Relaxed structures: Hf4S3Se5

Sheets with different numbers of (100) layers were taken from layered Hf4S3Se5, stacked as in the bulk. Indices refer to the conventional cell of the ordered crystal (Cm). On the hexagonal axes of the simpler crystal in which S and Se aren't told apart, (100) is of the type {0001}. Each sheet stands free in vacuum, and its atoms and in-plane lattice relaxed.

Hf4S3Se5 (Cm), relaxed in PBE+D3(BJ) (VASP):
{"group": "Cm", "cell": {"a": 13.585, "b": 3.673, "c": 12.703, "beta": 117.87}, "sites": [["Hf", "2a", 0.0006, 0, 0.5031], ["Hf", "2a", 0.4957, 0.5, 0.9963], ["Hf", "2a", 0.498, 0, 0.2469], ["Hf", "2a", 0.4993, 0, 0.7505], ["S", "2a", 0.1177, 0, 0.7268], ["S", "2a", 0.3796, 0.5, 0.7734], ["S", "2a", 0.3803, 0, 0.0216], ["Se", "2a", 0.1317, 0, 0.2315], ["Se", "2a", 0.1318, 0.5, 0.4832], ["Se", "2a", 0.1334, 0.5, 0.9826], ["Se", "2a", 0.3653, 0, 0.5172], ["Se", "2a", 0.3667, 0.5, 0.2668]]}

A sheet of Hf4S3Se5 (Cm), 1 layer, relaxed in PBE+D3(BJ) (VASP):
12
Lattice="3.6954 0 0 0 12.7277 0 0 0 16.2165" pbc="T T F"
Se 1.848 1.101 6.459
Se 0 10.594 6.476
Se 1.848 7.384 6.557
S 0 4.245 6.741
Hf 0 0.015 8.081
Hf 1.848 3.171 8.131
Hf 1.848 9.571 8.104
Hf 0 6.334 8.164
S 0 2.083 9.525
S 1.848 11.707 9.473
Se 0 8.523 9.716
Se 1.848 5.273 9.777

A sheet of Hf4S3Se5 (Cm), 2 layers, relaxed in PBE+D3(BJ) (VASP):
24
Lattice="3.6888 0 0 0 12.709 0 0 0 22.2196" pbc="T T F"
Se 1.844 1.07 6.493
Se 1.844 7.376 6.495
Se 0 10.599 6.47
S 0 4.192 6.723
Hf 0 0.003 8.13
Hf 1.844 3.15 8.141
Hf 0 6.31 8.092
Hf 1.844 9.546 8.074
S 1.844 11.65 9.502
S 0 2.078 9.559
Se 1.844 5.283 9.723
Se 0 8.479 9.665
Se 1.844 7.413 12.53
Se 0 10.627 12.475
Se 0 4.229 12.576
S 1.844 1.086 12.709
Hf 0 0.009 14.103
Hf 1.844 9.566 14.114
Hf 1.844 3.159 14.16
Hf 0 6.395 14.155
S 0 8.536 15.515
S 1.844 11.653 15.52
Se 0 2.092 15.77
Se 1.844 5.325 15.752
